Relaxed structures: TaCu2

In TaCu2, one Ta atom in 12 was replaced by Zr, Nb or Hf. All runs used one cell of 36 atoms, in which the atoms and the lattice relaxed.

TaCu2 (P6/mmm), relaxed in SG4 (VASP):
{"group": "P6/mmm", "cell": {"a": 4.225, "c": 2.594}, "sites": [["Cu", "2d", "1/3", "2/3", 0.5], ["Ta", "1a", 0, 0, 0]]}

TaCu2 (P6/mmm), relaxed in HSE06 (our DFT code):
{"group": "P6/mmm", "cell": {"a": 4.279, "c": 2.588}, "sites": [["Cu", "2d", "1/3", "2/3", 0.5], ["Ta", "1a", 0, 0, 0]]}

Zr substituting for Ta in TaCu2 (P6/mmm), 1 in 12, relaxed in r2SCAN (our DFT code):
{"group": "P6/mmm", "cell": {"a": 8.498, "c": 7.814}, "sites": [["Cu", "2d", "1/3", "2/3", 0.5], ["Cu", "4h", "1/3", "2/3", 0.1664], ["Cu", "6m", 0.167, 0.3341, 0.5], ["Cu", "12o", 0.1678, 0.3356, 0.17], ["Ta", "2e", 0, 0, 0.3383], ["Ta", "3f", 0, 0.5, 0], ["Ta", "6i", 0, 0.5, 0.333], ["Zr", "1a", 0, 0, 0]]}

Zr substituting for Ta in TaCu2 (P6/mmm), 1 in 12, relaxed in PBEsol (our DFT code):
{"group": "P6/mmm", "cell": {"a": 8.45, "c": 7.794}, "sites": [["Cu", "2d", "1/3", "2/3", 0.5], ["Cu", "4h", "1/3", "2/3", 0.1664], ["Cu", "6m", 0.167, 0.334, 0.5], ["Cu", "12o", 0.1677, 0.3354, 0.1697], ["Ta", "2e", 0, 0, 0.3379], ["Ta", "3f", 0, 0.5, 0], ["Ta", "6i", 0, 0.5, 0.3331], ["Zr", "1a", 0, 0, 0]]}

Zr substituting for Ta in TaCu2 (P6/mmm), 1 in 12, relaxed in SG4 (VASP):
{"group": "P6/mmm", "cell": {"a": 8.468, "c": 7.806}, "sites": [["Cu", "2d", "1/3", "2/3", 0.5], ["Cu", "4h", "1/3", "2/3", 0.1664], ["Cu", "6m", 0.167, 0.334, 0.5], ["Cu", "12o", 0.1677, 0.3354, 0.1697], ["Ta", "2e", 0, 0, 0.3379], ["Ta", "3f", 0, 0.5, 0], ["Ta", "6i", 0, 0.5, 0.3331], ["Zr", "1a", 0, 0, 0]]}

Zr substituting for Ta in TaCu2 (P6/mmm), 1 in 12, relaxed in HSE06 (our DFT code):
{"group": "P6/mmm", "cell": {"a": 8.587, "c": 7.78}, "sites": [["Cu", "2d", "1/3", "2/3", 0.5], ["Cu", "4h", "1/3", "2/3", 0.1664], ["Cu", "6m", 0.167, 0.334, 0.5], ["Cu", "12o", 0.1679, 0.3358, 0.1697], ["Ta", "2e", 0, 0, 0.3377], ["Ta", "3f", 0, 0.5, 0], ["Ta", "6i", 0, 0.5, 0.3329], ["Zr", "1a", 0, 0, 0]]}

Nb substituting for Ta in TaCu2 (P6/mmm), 1 in 12, relaxed in r2SCAN (our DFT code):
{"group": "P6/mmm", "cell": {"a": 8.48, "c": 7.784}, "sites": [["Cu", "2d", "1/3", "2/3", 0.5], ["Cu", "4h", "1/3", "2/3", 0.1663], ["Cu", "6m", 0.1665, 0.333, 0.5], ["Cu", "12o", 0.1669, 0.3339, 0.1671], ["Nb", "1a", 0, 0, 0], ["Ta", "2e", 0, 0, 0.3315], ["Ta", "3f", 0, 0.5, 0], ["Ta", "6i", 0, 0.5, 0.3335]]}

Nb substituting for Ta in TaCu2 (P6/mmm), 1 in 12, relaxed in PBEsol (our DFT code):
{"group": "P6/mmm", "cell": {"a": 8.435, "c": 7.762}, "sites": [["Cu", "2d", "1/3", "2/3", 0.5], ["Cu", "4h", "1/3", "2/3", 0.1664], ["Cu", "6m", 0.1665, 0.3331, 0.5], ["Cu", "12o", 0.1669, 0.3337, 0.167], ["Nb", "1a", 0, 0, 0], ["Ta", "2e", 0, 0, 0.3316], ["Ta", "3f", 0, 0.5, 0], ["Ta", "6i", 0, 0.5, 0.3335]]}

Nb substituting for Ta in TaCu2 (P6/mmm), 1 in 12, relaxed in SG4 (VASP):
{"group": "P6/mmm", "cell": {"a": 8.452, "c": 7.776}, "sites": [["Cu", "2d", "1/3", "2/3", 0.5], ["Cu", "4h", "1/3", "2/3", 0.1664], ["Cu", "6m", 0.1665, 0.3331, 0.5], ["Cu", "12o", 0.1668, 0.3337, 0.167], ["Nb", "1a", 0, 0, 0], ["Ta", "2e", 0, 0, 0.3315], ["Ta", "3f", 0, 0.5, 0], ["Ta", "6i", 0, 0.5, 0.3335]]}

Nb substituting for Ta in TaCu2 (P6/mmm), 1 in 12, relaxed in HSE06 (our DFT code):
{"group": "P6/mmm", "cell": {"a": 8.56, "c": 7.758}, "sites": [["Cu", "2d", "1/3", "2/3", 0.5], ["Cu", "4h", "1/3", "2/3", 0.1663], ["Cu", "6m", 0.1665, 0.3329, 0.5], ["Cu", "12o", 0.1669, 0.3338, 0.167], ["Nb", "1a", 0, 0, 0], ["Ta", "2e", 0, 0, 0.3309], ["Ta", "3f", 0, 0.5, 0], ["Ta", "6i", 0, 0.5, 0.3336]]}

Hf substituting for Ta in TaCu2 (P6/mmm), 1 in 12, relaxed in r2SCAN (our DFT code):
{"group": "P6/mmm", "cell": {"a": 8.49, "c": 7.815}, "sites": [["Cu", "2d", "1/3", "2/3", 0.5], ["Cu", "4h", "1/3", "2/3", 0.1668], ["Cu", "6m", 0.1671, 0.3343, 0.5], ["Cu", "12o", 0.1673, 0.3347, 0.1692], ["Hf", "1a", 0, 0, 0], ["Ta", "2e", 0, 0, 0.3397], ["Ta", "3f", 0, 0.5, 0], ["Ta", "6i", 0, 0.5, 0.3329]]}

Hf substituting for Ta in TaCu2 (P6/mmm), 1 in 12, relaxed in PBEsol (our DFT code):
{"group": "P6/mmm", "cell": {"a": 8.444, "c": 7.795}, "sites": [["Cu", "2d", "1/3", "2/3", 0.5], ["Cu", "4h", "1/3", "2/3", 0.1667], ["Cu", "6m", 0.167, 0.3341, 0.5], ["Cu", "12o", 0.1673, 0.3347, 0.169], ["Hf", "1a", 0, 0, 0], ["Ta", "2e", 0, 0, 0.3391], ["Ta", "3f", 0, 0.5, 0], ["Ta", "6i", 0, 0.5, 0.333]]}

Hf substituting for Ta in TaCu2 (P6/mmm), 1 in 12, relaxed in SG4 (VASP):
{"group": "P6/mmm", "cell": {"a": 8.462, "c": 7.807}, "sites": [["Cu", "2d", "1/3", "2/3", 0.5], ["Cu", "4h", "1/3", "2/3", 0.1668], ["Cu", "6m", 0.167, 0.3341, 0.5], ["Cu", "12o", 0.1673, 0.3345, 0.169], ["Hf", "1a", 0, 0, 0], ["Ta", "2e", 0, 0, 0.339], ["Ta", "3f", 0, 0.5, 0], ["Ta", "6i", 0, 0.5, 0.333]]}

Hf substituting for Ta in TaCu2 (P6/mmm), 1 in 12, relaxed in HSE06 (our DFT code):
{"group": "P6/mmm", "cell": {"a": 8.579, "c": 7.787}, "sites": [["Cu", "2d", "1/3", "2/3", 0.5], ["Cu", "4h", "1/3", "2/3", 0.1668], ["Cu", "6m", 0.1671, 0.3342, 0.5], ["Cu", "12o", 0.1675, 0.335, 0.1692], ["Hf", "1a", 0, 0, 0], ["Ta", "2e", 0, 0, 0.3396], ["Ta", "3f", 0, 0.5, 0], ["Ta", "6i", 0, 0.5, 0.3327]]}
